Relaxed structures: Pt2AuAg3

Films of Pt2AuAg3 with (0001) faces were cut to different thicknesses. Each has the bulk's composition, and bare surfaces. The in-plane lattice was held at the bulk's, and all atoms relaxed.

Pt2AuAg3 (P-3m1), relaxed in PBEsol:
{"group": "P-3m1", "cell": {"a": 5.596, "c": 7.058}, "sites": [["Ag", "6i", 0.1668, 0.3336, 0.3329], ["Au", "2d", "1/3", "2/3", 0.6697], ["Pt", "1a", 0, 0, 0], ["Pt", "3e", 0, 0.5, 0]]}

Pt2AuAg3 (P-3m1), relaxed in r2SCAN+D3(BJ):
{"group": "P-3m1", "cell": {"a": 5.61, "c": 7.084}, "sites": [["Ag", "6i", 0.1668, 0.3335, 0.3331], ["Au", "2d", "1/3", "2/3", 0.6696], ["Pt", "1a", 0, 0, 0], ["Pt", "3e", 0, 0.5, 0]]}

The (0001) surface of Pt2AuAg3 (P-3m1), 7.1 Å film, relaxed in r2SCAN:
12
Lattice="5.6427 0 0 -2.8213 4.8867 0 0 0 17.6985" pbc="T T F"
Ag 1.411 0.815 6.467
Ag 4.232 0.815 6.467
Au 0 3.258 6.516
Ag 2.821 3.257 6.467
Pt 0 0 8.849
Pt 2.821 0 8.849
Pt -1.411 2.443 8.849
Pt 1.411 2.443 8.849
Ag 0 1.629 11.232
Au 2.821 1.629 11.182
Ag -1.41 4.072 11.232
Ag 1.41 4.072 11.232

The (0001) surface of Pt2AuAg3 (P-3m1), 7.1 Å film, relaxed in PBEsol:
12
Lattice="5.5965 0 0 -2.7982 4.8467 0 0 0 17.6985" pbc="T T F"
Ag 1.399 0.808 6.493
Ag 4.197 0.808 6.493
Au 0 3.231 6.534
Ag 2.798 3.231 6.493
Pt 0 0 8.849
Pt 2.798 0 8.849
Pt -1.399 2.423 8.849
Pt 1.399 2.423 8.849
Ag 0 1.616 11.206
Au 2.798 1.616 11.165
Ag -1.399 4.039 11.206
Ag 1.399 4.039 11.206

The (0001) surface of Pt2AuAg3 (P-3m1), 7.1 Å film, relaxed in r2SCAN+D3(BJ):
12
Lattice="5.6097 0 0 -2.8049 4.8582 0 0 0 17.6985" pbc="T T F"
Ag 1.403 0.81 6.466
Ag 4.207 0.81 6.466
Au 0 3.239 6.511
Ag 2.805 3.238 6.466
Pt 0 0 8.849
Pt 2.805 0 8.849
Pt -1.402 2.429 8.849
Pt 1.402 2.429 8.849
Ag 0 1.62 11.233
Au 2.805 1.619 11.187
Ag -1.402 4.048 11.233
Ag 1.402 4.048 11.233

The (0001) surface of Pt2AuAg3 (P-3m1), 14.1 Å film, relaxed in r2SCAN:
24
Lattice="5.6427 0 0 -2.8213 4.8867 0 0 0 24.7563" pbc="T T F"
Ag 1.41 0.814 6.403
Ag 4.233 0.814 6.403
Ag 2.821 3.259 6.403
Au 0 3.258 6.464
Pt 0 0 8.805
Pt 2.821 0.006 8.803
Pt 1.416 2.44 8.803
Pt 4.227 2.44 8.803
Ag 0 1.63 11.181
Au 2.821 1.629 11.164
Ag -1.41 4.072 11.181
Ag 1.41 4.072 11.181
Ag 1.412 0.815 13.575
Ag 4.231 0.815 13.575
Au 0 3.258 13.592
Ag 2.821 3.257 13.575
Pt 0 0 15.951
Pt -1.406 2.446 15.953
Pt 1.406 2.446 15.953
Pt 0 4.881 15.953
Au 2.821 1.629 18.292
Ag 0 1.628 18.353
Ag -1.412 4.073 18.353
Ag 1.412 4.073 18.353

The (0001) surface of Pt2AuAg3 (P-3m1), 14.1 Å film, relaxed in PBEsol:
24
Lattice="5.5965 0 0 -2.7982 4.8467 0 0 0 24.7563" pbc="T T F"
Ag 1.398 0.807 6.475
Ag 4.198 0.807 6.475
Au 0 3.231 6.527
Ag 2.798 3.232 6.475
Pt 0 0 8.845
Pt 2.798 0.005 8.844
Pt 1.404 2.421 8.844
Pt 4.193 2.421 8.844
Ag 0 1.617 11.195
Au 2.798 1.616 11.181
Ag -1.398 4.038 11.195
Ag 1.398 4.038 11.195
Ag 1.4 0.808 13.561
Ag 4.197 0.808 13.561
Au 0 3.231 13.575
Ag 2.798 3.23 13.561
Pt 0 0 15.911
Pt -1.395 2.426 15.912
Pt 1.395 2.426 15.912
Pt 0 4.842 15.912
Au 2.798 1.616 18.229
Ag 0 1.615 18.281
Ag -1.4 4.039 18.281
Ag 1.4 4.039 18.281

The (0001) surface of Pt2AuAg3 (P-3m1), 14.1 Å film, relaxed in r2SCAN+D3(BJ):
24
Lattice="5.6097 0 0 -2.8049 4.8582 0 0 0 24.7563" pbc="T T F"
Ag 1.402 0.809 6.424
Ag 4.208 0.809 6.424
Ag 2.805 3.24 6.424
Au 0 3.239 6.482
Pt 0 0 8.826
Pt 2.805 0.005 8.824
Pt 1.407 2.426 8.824
Pt 4.203 2.426 8.824
Ag 0 1.62 11.19
Au 2.805 1.619 11.176
Ag -1.402 4.048 11.19
Ag 1.402 4.048 11.19
Ag 1.403 0.81 13.566
Ag 4.207 0.81 13.566
Au 0 3.239 13.581
Ag 2.805 3.238 13.566
Pt 0 0 15.93
Pt -1.398 2.432 15.932
Pt 1.398 2.432 15.932
Pt 0 4.853 15.932
Ag 0 1.619 18.332
Au 2.805 1.619 18.274
Ag -1.403 4.049 18.332
Ag 1.403 4.049 18.332

The (0001) surface of Pt2AuAg3 (P-3m1), 21.2 Å film, relaxed in r2SCAN:
36
Lattice="5.6427 0 0 -2.8213 4.8867 0 0 0 31.814" pbc="T T F"
Ag 1.411 0.815 6.365
Ag 4.232 0.815 6.365
Au 0 3.258 6.437
Ag 2.821 3.257 6.365
Pt 0 0 8.76
Pt 2.821 0.008 8.762
Pt 1.418 2.439 8.762
Pt 4.225 2.439 8.762
Ag 0 1.631 11.136
Au 2.821 1.629 11.125
Ag -1.409 4.071 11.136
Ag 1.409 4.071 11.136
Ag 1.411 0.815 13.526
Ag 4.231 0.815 13.526
Au 0 3.258 13.545
Ag 2.821 3.257 13.526
Pt 0 0 15.907
Pt 2.821 0 15.907
Pt -1.411 2.443 15.907
Pt 1.411 2.443 15.907
Ag 0 1.63 18.288
Au 2.821 1.629 18.269
Ag -1.41 4.072 18.288
Ag 1.41 4.072 18.288
Ag 1.413 0.816 20.678
Ag 4.23 0.816 20.678
Au 0 3.258 20.689
Ag 2.821 3.256 20.678
Pt 0 0 23.054
Pt -1.403 2.448 23.052
Pt 1.403 2.448 23.052
Pt 0 4.878 23.052
Ag 0 1.629 25.449
Au 2.821 1.629 25.377
Ag -1.41 4.072 25.449
Ag 1.41 4.072 25.449

The (0001) surface of Pt2AuAg3 (P-3m1), 21.2 Å film, relaxed in PBEsol:
36
Lattice="5.5965 0 0 -2.7982 4.8467 0 0 0 31.814" pbc="T T F"
Ag 1.399 0.808 6.486
Ag 4.197 0.808 6.486
Au 0 3.231 6.548
Ag 2.798 3.231 6.486
Pt 0 0 8.849
Pt 2.798 0.007 8.851
Pt 1.405 2.42 8.851
Pt 4.192 2.42 8.851
Ag 0 1.617 11.197
Au 2.798 1.616 11.188
Ag -1.397 4.038 11.197
Ag 1.397 4.038 11.197
Ag 1.4 0.808 13.556
Ag 4.197 0.808 13.556
Au 0 3.231 13.571
Ag 2.798 3.23 13.556
Pt 0 0 15.907
Pt 2.798 0 15.907
Pt -1.399 2.423 15.907
Pt 1.399 2.423 15.907
Au 2.798 1.616 18.243
Ag 0 1.616 18.258
Ag -1.399 4.039 18.258
Ag 1.399 4.039 18.258
Ag 1.401 0.809 20.617
Ag 4.196 0.809 20.617
Au 0 3.231 20.626
Ag 2.798 3.229 20.617
Pt 0 0 22.965
Pt -1.393 2.427 22.963
Pt 1.393 2.427 22.963
Pt 0 4.84 22.963
Ag 0 1.615 25.328
Au 2.798 1.616 25.266
Ag -1.399 4.039 25.328
Ag 1.399 4.039 25.328

The (0001) surface of Pt2AuAg3 (P-3m1), 21.2 Å film, relaxed in r2SCAN+D3(BJ):
36
Lattice="5.6097 0 0 -2.8049 4.8582 0 0 0 31.814" pbc="T T F"
Ag 1.403 0.81 6.413
Ag 4.207 0.81 6.413
Ag 2.805 3.238 6.413
Au 0 3.239 6.48
Pt 0 0 8.807
Pt 2.805 0.007 8.808
Pt 1.409 2.425 8.808
Pt 4.201 2.425 8.808
Ag 0 1.621 11.171
Au 2.805 1.619 11.162
Ag -1.401 4.048 11.171
Ag 1.401 4.048 11.171
Ag 1.403 0.81 13.541
Ag 4.207 0.81 13.541
Ag 2.805 3.238 13.541
Au 0 3.239 13.557
Pt 0 0 15.907
Pt 2.805 0 15.907
Pt -1.402 2.429 15.907
Pt 1.402 2.429 15.907
Ag 0 1.62 18.273
Au 2.805 1.619 18.257
Ag -1.402 4.048 18.273
Ag 1.402 4.048 18.273
Ag 1.404 0.811 20.643
Ag 4.206 0.811 20.643
Ag 2.805 3.237 20.643
Au 0 3.239 20.652
Pt 0 0 23.007
Pt -1.396 2.433 23.006
Pt 1.396 2.433 23.006
Pt 0 4.851 23.006
Au 2.805 1.619 25.334
Ag 0 1.62 25.402
Ag -1.402 4.048 25.402
Ag 1.402 4.048 25.402
